Computed properties of SrGaF5 (C2/c)

The starting structure is a calculated one from the Open Quantum Materials Database.

HSE06: hybrid DFT (VASP), gave the structure
r2SCAN: meta-GGA DFT (VASP), relaxed for itself
SevenNet-l3i5: machine-learned potential, relaxed for itself
PBEsol: plane-wave DFT (GPAW), relaxed for itself

Computing times, on virtual CPUs of a shared Intel Xeon server
Method | k-points | One run
HSE06 (VASP) | 3×3×2 | not given
PBEsol (GPAW) | 5×5×4 | 5.9 min on 2 CPUs
r2SCAN (VASP) | 5×5×4 | not given
HSE06+BSE (VASP) | 4×4×3 | not given
SevenNet-l3i5 | n/a | under 1 s on 1 CPU
One run is the wall time to compute the 14-atom cell from scratch, at fixed geometry with those k-points, plus any analysis of its bands, orbitals and charges, which differs between methods. Semilocal runs correct the energies, forces and stresses of HSE06 (VASP) for a coarse k-mesh, and a single run's time leaves them out. The time of a method with +BSE in its name includes its semilocal bands and screening, but not the run whose gap it borrows.

The HSE06 k-mesh is coarse, which can put its gap about 0.05 eV off.

data_SrGaF5
_symmetry_space_group_name_H-M 'C2/c'
_symmetry_Int_Tables_number 15
_cell_length_a 9.287
_cell_length_b 6.695
_cell_length_c 7.831
_cell_angle_alpha 90
_cell_angle_beta 114.97
_cell_angle_gamma 90
loop_
_atom_site_label
_atom_site_fract_x
_atom_site_fract_y
_atom_site_fract_z
F1 0 0.0618 0.75
F2 0.0099 0.2819 0.4733
F3 0.2177 0.0156 0.1107
Ga1 0 0 0
Sr1 0 0.5448 0.25

Sr has 7 F at 2.38 to 2.63 Å; Ga has 6 F at 1.84 to 2.00 Å.

Property | HSE06 | r2SCAN | SevenNet-l3i5 | PBEsol
Band gap (eV) | 8.25 | 6.78 | n/a | 5.57
Formation energy (eV/atom) | −3.365 | −3.484 | −3.246 | −3.193
Volume per atom (Å³) | 15.76 | 15.60 | 16.17 | 15.73
Bulk modulus (GPa) | n/a | n/a | 69 | n/a
Harmonic-mean electron mass (m_e) | n/a | 0.580 | n/a | 0.600

In HSE06 the gap is direct; the valence edge is mainly F p. GLLB-SC in the program GPAW has no result, as it didn't converge within the allowed steps. TASK in the program GPAW has no result, as it didn't converge within the allowed steps. Excitons were added by the Bethe-Salpeter equation (HSE06+BSE, in VASP), on PBEsol bands moved rigidly to the gap of HSE06. In tests, such excitons' binding energies lay up to 35% above those of published calculations. The ions are held still. In a polar crystal their screening weakens the real binding, at times severalfold if it is well under 1 eV. The equation's k-mesh and limited bands can put its refractive index 5% off, or 10% near the absorption edge. HSE06's gap is often 1 to 3 eV too narrow in a wide-gap crystal, and about 1 eV in a thin film, which puts the excitons too low by as much, and an index up to 15% too high. In HSE06+BSE, the lowest direct exciton's binding energy is 2.09 eV, the lowest bright exciton's energy is 6.46 eV and the mean refractive index at 589 nm is 1.47. The binding energy counts from the smallest direct gap, and that exciton is dark or weak.

At 0 K, SevenNet-l3i5 finds no imaginary vibration in a supercell of 56 atoms.